Relaxed structures: Ga2AlN2P

In Ga2AlN2P, a fraction x of the P atoms was replaced by Sb. Every composition used one cell of 12 atoms with 2 of these sites, and the atoms and the lattice relaxed.

Ga2AlN2P (Imm2), relaxed in HISS+SOC (our DFT code):
{"group": "Imm2", "cell": {"a": 3.364, "b": 10.082, "c": 4.76}, "sites": [["Al", "2a", 0, 0, 0.0697], ["Ga", "4d", 0, 0.3133, 0.971], ["N", "4d", 0, 0.1693, 0.2446], ["P", "2b", 0, 0.5, 0.249]]}

Ga4Al2N4SbP (Cm), relaxed in r2SCAN (our DFT code):
{"group": "Cm", "cell": {"a": 5.994, "b": 10.375, "c": 5.988, "beta": 109.43}, "sites": [["Al", "2a", 0.0314, 0.5, 0.4381], ["Al", "2a", 0.0616, 0, 0.9708], ["Ga", "4b", 0.4749, 0.2006, 0.021], ["Ga", "4b", 0.4862, 0.3141, 0.5165], ["N", "4b", 0.1206, 0.3268, 0.3777], ["N", "4b", 0.1223, 0.1684, 0.8783], ["P", "2a", 0.1266, 0, 0.3755], ["Sb", "2a", 0.1224, 0.5, 0.8786]]}

Ga4Al2N4SbP (Cm), relaxed in PBEsol (our DFT code):
{"group": "Cm", "cell": {"a": 5.97, "b": 10.41, "c": 5.965, "beta": 110.24}, "sites": [["Al", "2a", 0.4327, 0.5, 0.031], ["Al", "2a", 0.4661, 0, 0.5684], ["Ga", "4b", 0.0153, 0.1863, 0.4826], ["Ga", "4b", 0.0257, 0.2979, 0.9779], ["N", "4b", 0.3778, 0.3308, 0.1219], ["N", "4b", 0.3793, 0.1745, 0.6217], ["P", "2a", 0.3755, 0.5, 0.6222], ["Sb", "2a", 0.3795, 0, 0.1203]]}

Ga4Al2N4SbP (Cm), relaxed in N12 (VASP):
{"group": "Cm", "cell": {"a": 5.923, "b": 10.352, "c": 5.919, "beta": 110.76}, "sites": [["Al", "2a", 0.4238, 0.5, 0.0286], ["Al", "2a", 0.469, 0, 0.5775], ["Ga", "4b", 0.0172, 0.1859, 0.4817], ["Ga", "4b", 0.0252, 0.2978, 0.977], ["N", "4b", 0.3777, 0.331, 0.1211], ["N", "4b", 0.3811, 0.1749, 0.6205], ["P", "2a", 0.3778, 0.5, 0.6208], ["Sb", "2a", 0.3771, 0, 0.1224]]}

Ga4Al2N4SbP (Cm), relaxed in r2SCAN+SOC (our DFT code):
{"group": "Cm", "cell": {"a": 5.994, "b": 10.374, "c": 5.987, "beta": 109.41}, "sites": [["Al", "2a", 0.0313, 0.5, 0.4382], ["Al", "2a", 0.0615, 0, 0.9708], ["Ga", "4b", 0.4749, 0.2005, 0.021], ["Ga", "4b", 0.4863, 0.3141, 0.5165], ["N", "4b", 0.1207, 0.3268, 0.3777], ["N", "4b", 0.1222, 0.1684, 0.8783], ["P", "2a", 0.1266, 0, 0.3755], ["Sb", "2a", 0.1223, 0.5, 0.8785]]}

Ga4Al2N4SbP (Cm), relaxed in HSE06 (our DFT code):
{"group": "Cm", "cell": {"a": 5.985, "b": 10.364, "c": 5.978, "beta": 109.27}, "sites": [["Al", "2a", 0.032, 0.5, 0.4385], ["Al", "2a", 0.0617, 0, 0.9702], ["Ga", "4b", 0.4742, 0.2009, 0.0214], ["Ga", "4b", 0.4859, 0.3138, 0.5169], ["N", "4b", 0.1208, 0.3267, 0.3775], ["N", "4b", 0.1222, 0.1686, 0.878], ["P", "2a", 0.1274, 0, 0.3749], ["Sb", "2a", 0.1228, 0.5, 0.8789]]}

Ga4Al2N4SbP (Cm), relaxed in HISS+SOC (our DFT code):
{"group": "Cm", "cell": {"a": 5.945, "b": 10.313, "c": 5.939, "beta": 109.22}, "sites": [["Al", "2a", 0.4394, 0.5, 0.0301], ["Al", "2a", 0.4679, 0, 0.5608], ["Ga", "4b", 0.0137, 0.1861, 0.4833], ["Ga", "4b", 0.0254, 0.2997, 0.9788], ["N", "4b", 0.3779, 0.331, 0.1218], ["N", "4b", 0.3789, 0.1736, 0.6224], ["P", "2a", 0.3731, 0.5, 0.625], ["Sb", "2a", 0.3778, 0, 0.1214]]}

Ga2AlN2Sb (Cm), relaxed in r2SCAN (our DFT code):
{"group": "Cm", "cell": {"a": 6.041, "b": 10.945, "c": 3.262, "beta": 122.65}, "sites": [["Al", "2a", 0.3391, 0.5, 0.8398], ["Ga", "4b", 0.0525, 0.2984, 0.0524], ["N", "4b", 0.2676, 0.323, 0.7672], ["Sb", "2a", 0.2707, 0, 0.7709]]}

Ga2AlN2Sb (Cm), relaxed in PBEsol (our DFT code):
{"group": "Cm", "cell": {"a": 6.018, "b": 10.989, "c": 3.233, "beta": 122.43}, "sites": [["Al", "2a", 0.3306, 0.5, 0.8309], ["Ga", "4b", 0.0538, 0.2971, 0.0539], ["N", "4b", 0.2692, 0.3225, 0.7689], ["Sb", "2a", 0.2734, 0, 0.7735]]}

Ga2AlN2Sb (Cm), relaxed in N12 (VASP):
{"group": "Cm", "cell": {"a": 5.974, "b": 10.917, "c": 3.206, "beta": 122.37}, "sites": [["Al", "2a", 0.3209, 0.5, 0.8203], ["Ga", "4b", 0.0571, 0.2972, 0.0577], ["N", "4b", 0.2719, 0.3221, 0.7719], ["Sb", "2a", 0.2711, 0, 0.7705]]}

Ga2AlN2Sb (Cm), relaxed in r2SCAN+SOC (our DFT code):
{"group": "Cm", "cell": {"a": 6.041, "b": 10.941, "c": 3.263, "beta": 122.65}, "sites": [["Al", "2a", 0.3394, 0.5, 0.8401], ["Ga", "4b", 0.0525, 0.2984, 0.0524], ["N", "4b", 0.2675, 0.323, 0.7672], ["Sb", "2a", 0.2706, 0, 0.7707]]}

Ga2AlN2Sb (Cm), relaxed in HSE06 (our DFT code):
{"group": "Cm", "cell": {"a": 6.033, "b": 10.93, "c": 3.257, "beta": 122.64}, "sites": [["Al", "2a", 0.3375, 0.5, 0.8383], ["Ga", "4b", 0.0535, 0.2977, 0.0534], ["N", "4b", 0.2676, 0.3228, 0.7671], ["Sb", "2a", 0.2703, 0, 0.7706]]}

Ga2AlN2Sb (Cm), relaxed in HISS+SOC (our DFT code):
{"group": "Cm", "cell": {"a": 5.992, "b": 10.869, "c": 3.243, "beta": 122.75}, "sites": [["Al", "2a", 0.3392, 0.5, 0.8399], ["Ga", "4b", 0.0532, 0.2981, 0.053], ["N", "4b", 0.267, 0.3224, 0.7667], ["Sb", "2a", 0.2705, 0, 0.7706]]}
